Relaxed structures: YPt2Ni3

In YPt2Ni3, one Y atom in 6 was replaced by Dy or Lu. All runs used one cell of 36 atoms, in which the atoms and the lattice relaxed.

YPt2Ni3 (P6/mmm), spin-polarized, relaxed in PBEsol:
{"group": "P6/mmm", "cell": {"a": 5.014, "c": 4.131}, "sites": [["Ni", "3g", 0, 0.5, 0.5], ["Pt", "2c", "1/3", "2/3", 0], ["Y", "1a", 0, 0, 0]]}

Dy substituting for Y in YPt2Ni3 (P6/mmm), 1 in 6, spin-polarized, relaxed in PBEsol:
{"group": "P6/mmm", "cell": {"a": 8.686, "c": 8.259}, "sites": [["Dy", "1a", 0, 0, 0], ["Ni", "6i", 0, 0.5, 0.25], ["Ni", "12o", 0.1667, 0.3334, 0.2498], ["Pt", "6j", 0, 0.3333, 0], ["Pt", "6k", 0, 0.3333, 0.5], ["Y", "1b", 0, 0, 0.5], ["Y", "2c", "1/3", "2/3", 0], ["Y", "2d", "1/3", "2/3", 0.5]]}

Lu substituting for Y in YPt2Ni3 (P6/mmm), 1 in 6, spin-polarized, relaxed in PBEsol:
{"group": "P6/mmm", "cell": {"a": 8.67, "c": 8.267}, "sites": [["Lu", "1a", 0, 0, 0], ["Ni", "6i", 0, 0.5, 0.2493], ["Ni", "12o", 0.1661, 0.3322, 0.2501], ["Pt", "6j", 0, 0.3317, 0], ["Pt", "6k", 0, 0.3337, 0.5], ["Y", "1b", 0, 0, 0.5], ["Y", "2c", "1/3", "2/3", 0], ["Y", "2d", "1/3", "2/3", 0.5]]}

Lu substituting for Y in YPt2Ni3 (P6/mmm), 1 in 6, spin-polarized, relaxed in r2SCAN (doubtful):
{"group": "P6/mmm", "cell": {"a": 8.712, "c": 8.372}, "sites": [["Lu", "1a", 0, 0, 0], ["Ni", "6i", 0, 0.5, 0.2493], ["Ni", "12o", 0.166, 0.3319, 0.25], ["Pt", "6j", 0, 0.3315, 0], ["Pt", "6k", 0, 0.3337, 0.5], ["Y", "1b", 0, 0, 0.5], ["Y", "2c", "1/3", "2/3", 0], ["Y", "2d", "1/3", "2/3", 0.5]]}
